Relaxed structures: MgTaPt2

The outermost plane of Mg on both faces of a (110) film of MgTaPt2 was replaced by Zn, Cd or In. The film has 24 atoms in its cell. They relaxed, at the in-plane lattice that an earlier step gave it.

A (110) film of MgTaPt2, about 12 Å thick, relaxed in PBEsol:
24
Lattice="7.6583 0 0 0 4.0442 0 0 0 23.1105" pbc="T T F"
Mg 0 2.022 6.116
Pt 2.044 0 6.521
Pt 5.614 0 6.521
Ta 3.829 2.022 6.581
Mg 0 0 8.355
Pt 1.912 2.022 8.505
Pt 5.747 2.022 8.505
Ta 3.829 0 8.562
Pt 1.9 0 10.542
Pt 5.758 0 10.542
Mg 0 2.022 10.511
Ta 3.829 2.022 10.538
Mg 0 0 12.6
Ta 3.829 0 12.573
Pt 1.9 2.022 12.569
Pt 5.758 2.022 12.569
Ta 3.829 2.022 14.549
Pt 1.912 0 14.605
Pt 5.747 0 14.605
Mg 0 2.022 14.756
Ta 3.829 0 16.529
Pt 2.044 2.022 16.59
Pt 5.614 2.022 16.59
Mg 0 0 16.994

A (110) film of MgTaPt2, about 12 Å thick, with Zn for the outermost Mg, relaxed in PBEsol:
24
Lattice="7.6583 0 0 0 4.0442 0 0 0 23.8795" pbc="T T F"
Zn 0 2.022 6.804
Pt 1.973 0 6.936
Pt 5.686 0 6.936
Ta 3.829 2.022 6.973
Mg 0 0 8.788
Ta 3.829 0 8.904
Pt 1.906 2.022 8.898
Pt 5.752 2.022 8.898
Pt 1.914 0 10.928
Pt 5.745 0 10.928
Mg 0 2.022 10.915
Ta 3.829 2.022 10.901
Mg 0 0 12.964
Ta 3.829 0 12.978
Pt 1.914 2.022 12.951
Pt 5.745 2.022 12.951
Pt 1.906 0 14.981
Pt 5.752 0 14.981
Ta 3.829 2.022 14.975
Mg 0 2.022 15.092
Ta 3.829 0 16.907
Pt 1.973 2.022 16.943
Pt 5.686 2.022 16.943
Zn 0 0 17.076

A (110) film of MgTaPt2, about 12 Å thick, with Cd for the outermost Mg, relaxed in PBEsol:
24
Lattice="7.6583 0 0 0 4.0442 0 0 0 23.8795" pbc="T T F"
Cd 0 2.022 6.486
Pt 2.047 0 6.902
Pt 5.611 0 6.902
Ta 3.829 2.022 6.965
Mg 0 0 8.724
Ta 3.829 0 8.941
Pt 1.928 2.022 8.9
Pt 5.73 2.022 8.9
Pt 1.898 0 10.926
Pt 5.76 0 10.926
Mg 0 2.022 10.895
Ta 3.829 2.022 10.923
Mg 0 0 12.984
Ta 3.829 0 12.956
Pt 1.898 2.022 12.953
Pt 5.76 2.022 12.953
Ta 3.829 2.022 14.938
Pt 1.928 0 14.979
Pt 5.73 0 14.979
Mg 0 2.022 15.155
Ta 3.829 0 16.914
Pt 2.047 2.022 16.978
Pt 5.611 2.022 16.978
Cd 0 0 17.394

A (110) film of MgTaPt2, about 12 Å thick, with In for the outermost Mg, relaxed in PBEsol:
24
Lattice="7.6583 0 0 0 4.0442 0 0 0 23.8795" pbc="T T F"
In 0 2.022 6.466
Pt 1.974 0 6.92
Pt 5.684 0 6.92
Ta 3.829 2.022 6.955
Mg 0 0 8.788
Ta 3.829 0 8.908
Pt 1.925 2.022 8.904
Pt 5.734 2.022 8.904
Pt 1.91 0 10.929
Pt 5.748 0 10.929
Mg 0 2.022 10.911
Ta 3.829 2.022 10.911
Mg 0 0 12.969
Ta 3.829 0 12.968
Pt 1.91 2.022 12.95
Pt 5.748 2.022 12.95
Pt 1.925 0 14.975
Pt 5.734 0 14.975
Ta 3.829 2.022 14.971
Mg 0 2.022 15.092
Ta 3.829 0 16.925
Pt 1.974 2.022 16.959
Pt 5.684 2.022 16.959
In 0 0 17.414
